Relaxed structures: HgB2C8N8

In HgB2C8N8, a fraction x of the C atoms was replaced by Si. Every composition used one cell of 19 atoms with 8 of these sites, and the atoms and the lattice relaxed.

HgB2C8N8 (P-3m1), relaxed in optPBE-vdW (VASP):
{"group": "P-3m1", "cell": {"a": 7.865, "c": 5.986}, "sites": [["B", "2d", "1/3", "2/3", 0.6112], ["C", "2d", "1/3", "2/3", 0.346], ["C", "6i", 0.2234, 0.4468, 0.7016], ["Hg", "1a", 0, 0, 0], ["N", "2d", "1/3", "2/3", 0.1515], ["N", "6i", 0.1427, 0.2854, 0.7639]]}

HgB2C8N8 (P-3m1), relaxed in PBEsol+D3(BJ) (VASP):
{"group": "P-3m1", "cell": {"a": 7.821, "c": 5.796}, "sites": [["B", "2d", "1/3", "2/3", 0.6179], ["C", "2d", "1/3", "2/3", 0.3459], ["C", "6i", 0.2236, 0.4472, 0.7087], ["Hg", "1a", 0, 0, 0], ["N", "2d", "1/3", "2/3", 0.1452], ["N", "6i", 0.1418, 0.2836, 0.7677]]}

HgB2C8N8 (P-3m1), relaxed in r2SCAN+D3(BJ)-ATM (our DFT code):
{"group": "P-3m1", "cell": {"a": 7.83, "c": 5.907}, "sites": [["B", "2d", "1/3", "2/3", 0.62], ["C", "2d", "1/3", "2/3", 0.3525], ["C", "6i", 0.2233, 0.4466, 0.7096], ["Hg", "1a", 0, 0, 0], ["N", "2d", "1/3", "2/3", 0.1574], ["N", "6i", 0.1426, 0.2853, 0.769]]}

HgB2C8N8 (P-3m1), relaxed in HSE06+D3(BJ) (our DFT code):
{"group": "P-3m1", "cell": {"a": 7.814, "c": 5.916}, "sites": [["B", "2d", "1/3", "2/3", 0.6193], ["C", "2d", "1/3", "2/3", 0.3529], ["C", "6i", 0.2234, 0.4467, 0.7093], ["Hg", "1a", 0, 0, 0], ["N", "2d", "1/3", "2/3", 0.159], ["N", "6i", 0.1432, 0.2864, 0.7707]]}

HgB2C8N8 (P-3m1), relaxed in LDA (CP2K):
{"group": "P-3m1", "cell": {"a": 7.769, "c": 5.702}, "sites": [["B", "2d", "1/3", "2/3", 0.6179], ["C", "2d", "1/3", "2/3", 0.344], ["C", "6i", 0.2238, 0.4476, 0.7088], ["Hg", "1a", 0, 0, 0], ["N", "2d", "1/3", "2/3", 0.1408], ["N", "6i", 0.1413, 0.2827, 0.7655]]}

HgB2Si8N8 (P-3m1), unstable to distortion according to a learned potential, relaxed in rVV10 (our DFT code):
{"group": "P-3m1", "cell": {"a": 8.364, "c": 6.13}, "sites": [["B", "2d", "1/3", "2/3", 0.5067], ["Hg", "1a", 0, 0, 0], ["N", "2d", "1/3", "2/3", 0.929], ["N", "6i", 0.1172, 0.2345, 0.7579], ["Si", "2d", "1/3", "2/3", 0.2007], ["Si", "6i", 0.2255, 0.451, 0.7163]]}

HgB2Si8N8 (P-3m1), unstable to distortion according to a learned potential, relaxed in optPBE-vdW (VASP):
{"group": "P-3m1", "cell": {"a": 8.445, "c": 6.138}, "sites": [["B", "2d", "1/3", "2/3", 0.5095], ["Hg", "1a", 0, 0, 0], ["N", "2d", "1/3", "2/3", 0.9313], ["N", "6i", 0.1188, 0.2376, 0.7605], ["Si", "2d", "1/3", "2/3", 0.203], ["Si", "6i", 0.2261, 0.4523, 0.7191]]}

HgB2Si8N8 (P-3m1), unstable to distortion according to a learned potential, relaxed in PBEsol+D3(BJ) (VASP):
{"group": "P-3m1", "cell": {"a": 8.088, "c": 6.105}, "sites": [["B", "2d", "1/3", "2/3", 0.5117], ["Hg", "1a", 0, 0, 0], ["N", "2d", "1/3", "2/3", 0.9337], ["N", "6i", 0.1134, 0.2268, 0.762], ["Si", "2d", "1/3", "2/3", 0.2079], ["Si", "6i", 0.2257, 0.4514, 0.7277]]}

HgB2Si8N8 (P-3m1), unstable to distortion according to a learned potential, relaxed in r2SCAN+D3(BJ)-ATM (our DFT code):
{"group": "P-3m1", "cell": {"a": 8.224, "c": 6.088}, "sites": [["B", "2d", "1/3", "2/3", 0.5094], ["Hg", "1a", 0, 0, 0], ["N", "2d", "1/3", "2/3", 0.9317], ["N", "6i", 0.118, 0.2361, 0.7718], ["Si", "2d", "1/3", "2/3", 0.2046], ["Si", "6i", 0.2265, 0.453, 0.7253]]}

HgB2Si8N8 (P-3m1), unstable to distortion according to a learned potential, relaxed in LDA (CP2K):
{"group": "P-3m1", "cell": {"a": 8.103, "c": 6.06}, "sites": [["B", "2d", "1/3", "2/3", 0.52], ["Hg", "1a", 0, 0, 0], ["N", "2d", "1/3", "2/3", 0.9408], ["N", "6i", 0.1148, 0.2296, 0.7683], ["Si", "2d", "1/3", "2/3", 0.2154], ["Si", "6i", 0.2259, 0.4517, 0.7339]]}
